Relaxed structures: Ba2Ag3In4Ga

In Ba2Ag3In4Ga, one In atom in 12 (site 3 of 3) was replaced by Mg or Pb. All runs used one cell of 30 atoms, in which the atoms and the lattice relaxed.

Ba2Ag3In4Ga (C222), relaxed in r2SCAN:
{"group": "C222", "cell": {"a": 6.765, "b": 6.775, "c": 11.677}, "sites": [["Ag", "2a", 0, 0, 0], ["Ag", "4k", 0.25, 0.25, 0.3666], ["Ba", "4k", 0.25, 0.25, 0.7554], ["Ga", "2b", 0, 0.5, 0], ["In", "2c", 0, 0.5, 0.5], ["In", "2d", 0, 0, 0.5], ["In", "4k", 0.25, 0.25, 0.1265]]}

Ba2Ag3In4Ga (C222), relaxed in PBEsol:
{"group": "C222", "cell": {"a": 6.686, "b": 6.697, "c": 11.525}, "sites": [["Ag", "2a", 0, 0, 0], ["Ag", "4k", 0.25, 0.25, 0.3666], ["Ba", "4k", 0.25, 0.25, 0.7552], ["Ga", "2b", 0, 0.5, 0], ["In", "2c", 0, 0.5, 0.5], ["In", "2d", 0, 0, 0.5], ["In", "4k", 0.25, 0.25, 0.1279]]}

Ba2Ag3In4Ga (C222), relaxed in HSE06:
{"group": "C222", "cell": {"a": 6.777, "b": 6.786, "c": 11.812}, "sites": [["Ag", "2a", 0, 0, 0], ["Ag", "4k", 0.25, 0.25, 0.3653], ["Ba", "4k", 0.25, 0.25, 0.7558], ["Ga", "2b", 0, 0.5, 0], ["In", "2c", 0, 0.5, 0.5], ["In", "2d", 0, 0, 0.5], ["In", "4k", 0.25, 0.25, 0.1268]]}

Ba2Ag3In4Ga (C222), relaxed in HISS:
{"group": "C222", "cell": {"a": 6.749, "b": 6.76, "c": 11.828}, "sites": [["Ag", "2a", 0, 0, 0], ["Ag", "4k", 0.25, 0.25, 0.3646], ["Ba", "4k", 0.25, 0.25, 0.7558], ["Ga", "2b", 0, 0.5, 0], ["In", "2c", 0, 0.5, 0.5], ["In", "2d", 0, 0, 0.5], ["In", "4k", 0.25, 0.25, 0.1262]]}

Mg substituting for In (site 3 of 3) in Ba2Ag3In4Ga (C222), 1 in 12, relaxed in r2SCAN:
30
Lattice="4.7962 4.7674 0 -4.859 9.598 0 0 0 11.5937" pbc="T T T"
Ag -0.184 4.83 0.006
Ga -2.44 7.193 0.011
Ag -4.696 9.556 0.006
Ag -0.042 9.577 -0.001
In 2.388 4.778 1.248
In -2.358 9.555 1.557
In 2.274 9.599 1.557
Ba -0.01 2.394 2.747
Ba -0.018 7.151 2.871
Ba -0.066 12.002 2.871
Ag 2.388 4.778 4.103
Ag -2.395 4.76 4.331
Ag -2.485 9.626 4.331
In 2.342 2.46 5.804
In 0.048 4.729 5.797
In 4.727 4.826 5.797
In 2.433 7.096 5.804
In -2.44 7.193 5.798
In -0.042 9.577 5.803
Ag -0.006 7.143 7.297
Ag -0.078 12.011 7.297
Ag -0.01 2.394 7.455
Ba -2.441 9.587 8.704
Ba 2.358 9.566 8.704
Ba 2.388 4.778 8.852
In -0.053 7.214 10.091
In -0.031 11.939 10.091
Mg -0.01 2.394 10.259
Ga 2.328 7.314 11.56
Ga -2.411 11.839 11.56

Mg substituting for In (site 3 of 3) in Ba2Ag3In4Ga (C222), 1 in 12, relaxed in PBEsol:
30
Lattice="4.7332 4.7065 0 -4.8102 9.4906 0 0 0 11.4454" pbc="T T T"
Ag -0.223 4.753 0.004
Ga -2.418 7.111 0.015
Ag -4.612 9.469 0.004
Ag -0.051 9.465 0
In 2.354 4.719 1.2
In -2.319 9.426 1.582
In 2.216 9.503 1.582
Ba -0.013 2.366 2.703
Ba -0.017 7.055 2.837
Ba -0.086 11.874 2.837
Ag 2.354 4.719 4.013
Ag -2.365 4.702 4.299
Ag -2.471 9.521 4.299
In 2.318 2.443 5.728
In 0.056 4.68 5.718
In 4.651 4.759 5.718
In 2.39 6.996 5.728
In -2.418 7.111 5.731
In -0.051 9.465 5.728
Ag -0.012 7.06 7.212
Ag -0.091 11.869 7.212
Ag -0.013 2.366 7.341
Ba -2.416 9.475 8.58
Ba 2.313 9.454 8.58
Ba 2.354 4.719 8.75
In -0.055 7.12 9.96
In -0.048 11.809 9.96
Mg -0.013 2.366 10.081
Ga 2.302 7.268 11.417
Ga -2.405 11.661 11.417

Mg substituting for In (site 3 of 3) in Ba2Ag3In4Ga (C222), 1 in 12, relaxed in HSE06:
30
Lattice="4.7931 4.764 0 -4.9012 9.6367 0 0 0 11.7166" pbc="T T T"
Ag -0.215 4.889 0.012
Ga -2.469 7.218 0.008
Ag -4.722 9.548 0.012
In 2.379 4.782 1.244
In -2.38 9.583 1.586
In 2.236 9.618 1.586
Ba -0.018 2.4 2.755
Ba -0.04 7.166 2.913
Ba -0.104 12.035 2.913
Ag 2.379 4.782 4.11
Ag -2.404 4.769 4.374
Ag -2.533 9.668 4.374
In 2.323 2.475 5.867
In 0.048 4.724 5.861
In 4.709 4.84 5.861
In 2.434 7.09 5.867
In -2.469 7.218 5.857
In -0.072 9.6 5.862
Ag -0.02 7.152 7.369
Ag -0.125 12.049 7.369
Ag -0.018 2.4 7.578
Ba -2.483 9.625 8.785
Ba 2.339 9.576 8.785
Ba 2.379 4.782 8.968
In -0.091 7.26 10.166
In -0.053 11.941 10.166
Mg -0.018 2.4 10.414
Ga 2.27 7.333 11.686
Ag -0.072 9.6 11.715
Ga -2.414 11.868 11.686

Mg substituting for In (site 3 of 3) in Ba2Ag3In4Ga (C222), 1 in 12, relaxed in HISS:
30
Lattice="4.774 4.7416 0 -4.9019 9.6119 0 0 0 11.7211" pbc="T T T"
Ag -0.226 4.916 0.018
Ga -2.472 7.198 0.004
Ag -4.718 9.48 0.018
Ag -0.085 9.569 0.001
In 2.366 4.763 1.231
In -2.384 9.557 1.584
In 2.214 9.581 1.584
Ba -0.021 2.392 2.743
Ba -0.051 7.142 2.923
Ba -0.12 11.997 2.923
Ag 2.366 4.763 4.095
Ag -2.399 4.75 4.376
Ag -2.545 9.647 4.376
In 2.301 2.475 5.869
In 0.053 4.696 5.862
In 4.679 4.83 5.862
In 2.43 7.051 5.869
In -2.472 7.198 5.857
In -0.085 9.569 5.864
Ag -0.024 7.121 7.362
Ag -0.147 12.017 7.362
Ag -0.021 2.392 7.601
Ba -2.446 4.796 8.78
Ba -2.499 9.601 8.78
Ba 2.366 4.763 8.989
In -0.111 7.26 10.153
In -0.059 11.878 10.153
Mg -0.021 2.392 10.471
Ga 2.22 7.305 11.694
Ga -2.391 11.833 11.694

Pb substituting for In (site 3 of 3) in Ba2Ag3In4Ga (C222), 1 in 12, relaxed in r2SCAN:
30
Lattice="4.7695 4.7903 0 -4.7745 9.5857 0 0 0 11.7614" pbc="T T T"
Ag 0.02 4.91 0.018
Ag -0.003 9.584 0.003
Ag -0.027 14.258 0.018
Ga 2.274 7.169 0.052
Ga -2.28 11.999 0.052
In -2.383 4.802 1.492
In 2.384 4.791 1.535
In -2.393 9.576 1.492
Ba -0.001 2.396 2.85
Ba -0.004 7.186 2.899
Ba -0.003 11.982 2.899
Ag -2.386 4.793 4.304
Ag 2.384 4.791 4.318
Ag -2.391 9.584 4.304
In 0.001 4.794 5.879
In 4.766 4.788 5.879
In -2.388 7.189 5.875
In 2.382 7.189 5.868
In -0.003 9.584 5.876
In -2.389 11.979 5.868
Ag -0.001 2.396 7.41
Ag 0.001 7.192 7.432
Ag -0.007 11.976 7.432
Ba -2.361 4.789 8.872
Ba 2.384 4.791 8.897
Ba -2.415 9.589 8.872
In -0.026 7.25 10.218
In 0.019 11.918 10.218
Pb -0.001 2.396 10.311
Ga -2.388 7.189 11.753

Pb substituting for In (site 3 of 3) in Ba2Ag3In4Ga (C222), 1 in 12, relaxed in PBEsol:
30
Lattice="4.7124 4.7322 0 -4.7135 9.4655 0 0 0 11.6223" pbc="T T T"
Ag 0.023 4.875 0.016
Ag -0.001 9.465 0
Ag -0.024 14.055 0.016
Ga 2.21 7.085 0.052
Ga -2.212 11.845 0.052
In -2.351 4.741 1.489
In 2.356 4.732 1.531
In -2.363 9.457 1.489
Ba 0 2.366 2.804
Ba -0.001 7.098 2.877
Ba -0.001 11.833 2.877
Ag -2.35 4.729 4.25
Ag -2.363 9.469 4.25
Ag 2.356 4.732 4.267
In -0.004 0.014 5.813
In 2.341 2.366 5.802
In 0.004 4.718 5.813
In -2.357 7.099 5.799
In 2.371 7.098 5.802
In -0.001 9.465 5.801
Ag 0.006 7.098 7.327
Ag -0.007 11.833 7.327
Ag 0 2.366 7.37
Ba -2.328 4.723 8.759
Ba 2.356 4.732 8.796
Ba -2.385 9.475 8.759
In -0.038 7.168 10.058
In 0.037 11.762 10.058
Pb 0 2.366 10.224
Ga -2.357 7.099 11.612

Pb substituting for In (site 3 of 3) in Ba2Ag3In4Ga (C222), 1 in 12, relaxed in HSE06:
30
Lattice="4.7693 4.7869 0 -4.7625 9.567 0 0 0 11.9581" pbc="T T T"
Ag 0.027 4.87 0.009
Ga 2.309 7.159 0.05
Ag 0.005 9.569 0.01
Ga -2.3 11.98 0.05
Ag -0.018 14.268 0.009
In -2.375 4.794 1.522
In -2.385 9.557 1.522
In 2.386 4.786 1.568
Ba 0.001 2.392 2.907
Ba 0.005 7.174 2.934
Ba 0.004 11.965 2.934
Ag -2.381 4.787 4.349
Ag -2.379 9.565 4.349
Ag 2.386 4.786 4.368
In 0.003 4.794 5.976
In -2.38 7.176 5.976
In 2.38 7.184 5.969
In 0.005 9.569 5.97
In -2.371 11.955 5.969
In 0.006 14.344 5.976
Ag 0.001 2.392 7.55
Ag 0.006 7.187 7.593
Ag 0.003 11.952 7.593
Ba -2.357 4.787 9.026
Ba 2.386 4.786 9.044
Ba -2.403 9.564 9.026
In -0.007 7.233 10.402
In 0.016 11.905 10.402
Pb 0.001 2.392 10.452
Ga -2.38 7.176 11.951

Pb substituting for In (site 3 of 3) in Ba2Ag3In4Ga (C222), 1 in 12, relaxed in HISS:
30
Lattice="4.7476 4.7638 0 -4.7347 9.5148 0 0 0 11.9952" pbc="T T T"
Ag 0.03 4.849 0.005
Ag 0.009 9.519 0.013
Ag -0.012 14.19 0.005
Ga 2.3 7.122 0.05
Ga -2.282 11.916 0.05
In -2.359 4.769 1.522
In -2.371 9.506 1.522
In 2.376 4.762 1.567
Ba 0.002 2.38 2.913
Ba 0.01 7.136 2.945
Ba 0.007 11.902 2.945
Ag -2.365 4.759 4.353
Ag 2.376 4.762 4.367
Ag -2.366 9.515 4.353
In 0.008 4.766 5.995
In -2.365 7.137 5.995
In 2.375 7.144 5.989
In 0.009 9.519 5.986
In -2.358 11.894 5.989
In 0.009 14.272 5.995
Ag 0.002 2.38 7.59
Ag 0.012 7.149 7.625
Ag 0.005 11.889 7.625
Ba -2.341 4.762 9.053
Ba 2.376 4.762 9.079
Ba -2.39 9.512 9.053
In -0.003 7.2 10.437
In 0.02 11.838 10.437
Pb 0.002 2.38 10.494
Ga -2.365 7.137 11.987
